Relaxed structures: PtGeSb2Te5

Biaxial strain was applied to PtGeSb2Te5 in the (0001) plane. Positive strain is tensile. Indices refer to the conventional cell of the ordered crystal (P3m1). The atoms and the rest of the lattice relaxed, so that the only stress is the imposed one.

PtGeSb2Te5 (P3m1), -1.5% biaxial strain in the (0001) plane, relaxed in rev-vdW-DF2 (VASP):
{"group": "P3m1", "cell": {"a": 4.098, "c": 17.266}, "sites": [["Ge", "1a", 0, 0, 0.9033], ["Pt", "1c", "2/3", "1/3", 0.101], ["Sb", "1b", "1/3", "2/3", 0.3133], ["Sb", "1b", "1/3", "2/3", 0.6782], ["Te", "1a", 0, 0, 0.1829], ["Te", "1a", 0, 0, 0.5707], ["Te", "1b", "1/3", "2/3", 0.0195], ["Te", "1c", "2/3", "1/3", 0.421], ["Te", "1c", "2/3", "1/3", 0.8099]]}

PtGeSb2Te5 (P3m1), -0.75% biaxial strain in the (0001) plane, relaxed in rev-vdW-DF2 (VASP):
{"group": "P3m1", "cell": {"a": 4.129, "c": 17.078}, "sites": [["Ge", "1a", 0, 0, 0.904], ["Pt", "1c", "2/3", "1/3", 0.1012], ["Sb", "1b", "1/3", "2/3", 0.3125], ["Sb", "1b", "1/3", "2/3", 0.679], ["Te", "1a", 0, 0, 0.183], ["Te", "1a", 0, 0, 0.5713], ["Te", "1b", "1/3", "2/3", 0.0192], ["Te", "1c", "2/3", "1/3", 0.4203], ["Te", "1c", "2/3", "1/3", 0.8094]]}

PtGeSb2Te5 (P3m1), +0.75% biaxial strain in the (0001) plane, relaxed in rev-vdW-DF2 (VASP):
{"group": "P3m1", "cell": {"a": 4.192, "c": 16.733}, "sites": [["Ge", "1a", 0, 0, 0.905], ["Pt", "1c", "2/3", "1/3", 0.1016], ["Sb", "1b", "1/3", "2/3", 0.3115], ["Sb", "1b", "1/3", "2/3", 0.6798], ["Te", "1a", 0, 0, 0.1831], ["Te", "1a", 0, 0, 0.5716], ["Te", "1b", "1/3", "2/3", 0.0191], ["Te", "1c", "2/3", "1/3", 0.4195], ["Te", "1c", "2/3", "1/3", 0.8088]]}

PtGeSb2Te5 (P3m1), +1.5% biaxial strain in the (0001) plane, relaxed in rev-vdW-DF2 (VASP):
{"group": "P3m1", "cell": {"a": 4.223, "c": 16.534}, "sites": [["Ge", "1a", 0, 0, 0.9057], ["Pt", "1c", "2/3", "1/3", 0.1017], ["Sb", "1b", "1/3", "2/3", 0.3109], ["Sb", "1b", "1/3", "2/3", 0.6802], ["Te", "1a", 0, 0, 0.1832], ["Te", "1a", 0, 0, 0.5718], ["Te", "1b", "1/3", "2/3", 0.0187], ["Te", "1c", "2/3", "1/3", 0.4191], ["Te", "1c", "2/3", "1/3", 0.8086]]}

PtGeSb2Te5 (P3m1), +1.5% biaxial strain in the (0001) plane, other dimensions held, relaxed in rev-vdW-DF2 (VASP):
{"group": "P3m1", "cell": {"a": 4.223, "c": 16.909}, "sites": [["Ge", "1a", 0, 0, 0.9049], ["Pt", "1c", "2/3", "1/3", 0.1014], ["Sb", "1b", "1/3", "2/3", 0.3104], ["Sb", "1b", "1/3", "2/3", 0.6806], ["Te", "1a", 0, 0, 0.1816], ["Te", "1a", 0, 0, 0.5742], ["Te", "1b", "1/3", "2/3", 0.0204], ["Te", "1c", "2/3", "1/3", 0.4168], ["Te", "1c", "2/3", "1/3", 0.8097]]}
